Relaxed structures: BaAgNiAl5

The Ni and Ag atoms of BaAgNiAl5 were arranged in different patterns on the sites that they share. All patterns used one cell of 16 atoms with 4 of these sites, and the atoms and the lattice relaxed.

BaAgNiAl5 (C2), relaxed in r2SCAN (VASP):
{"group": "C2", "cell": {"a": 8.445, "b": 10.187, "c": 4.15, "beta": 119.42}, "sites": [["Ag", "2b", 0, 0.2653, 0.5], ["Al", "2b", 0, 0.5101, 0.5], ["Al", "4c", 0.1753, 0.6628, 0.1754], ["Al", "4c", 0.1987, 0.344, 0.1988], ["Ba", "2a", 0, 0.9999, 0], ["Ni", "2b", 0, 0.7331, 0.5]]}

BaAgNiAl5 (C2), relaxed in PBEsol (VASP):
{"group": "C2", "cell": {"a": 8.399, "b": 10.109, "c": 4.124, "beta": 119.4}, "sites": [["Ag", "2b", 0, 0.2639, 0.5], ["Al", "2b", 0, 0.5094, 0.5], ["Al", "4c", 0.177, 0.661, 0.1771], ["Al", "4c", 0.2002, 0.3465, 0.2003], ["Ba", "2a", 0, 0.9995, 0], ["Ni", "2b", 0, 0.7342, 0.5]]}

BaAgNiAl5 (C2/c), relaxed in PBEsol (VASP):
{"group": "C2/c", "cell": {"a": 8.394, "b": 10.136, "c": 8.306, "beta": 120.23}, "sites": [["Ag", "4e", 0, 0.2601, 0.75], ["Al", "4e", 0, 0.4963, 0.25], ["Al", "8f", 0.1766, 0.3488, 0.1009], ["Al", "8f", 0.1972, 0.3395, 0.5893], ["Ba", "4a", 0, 0, 0], ["Ni", "4e", 0, 0.271, 0.25]]}

BaAgNiAl5 (C2/m), relaxed in PBEsol (VASP):
{"group": "C2/m", "cell": {"a": 8.324, "b": 10.138, "c": 8.297, "beta": 119.3}, "sites": [["Ag", "4g", 0, 0.2574, 0], ["Al", "2b", 0, 0.5, 0], ["Al", "2d", 0, 0.5, 0.5], ["Al", "8j", 0.1768, 0.3498, 0.8237], ["Al", "8j", 0.1964, 0.3386, 0.3588], ["Ba", "4i", 0.0102, 0, 0.7498], ["Ni", "4h", 0, 0.2728, 0.5]]}
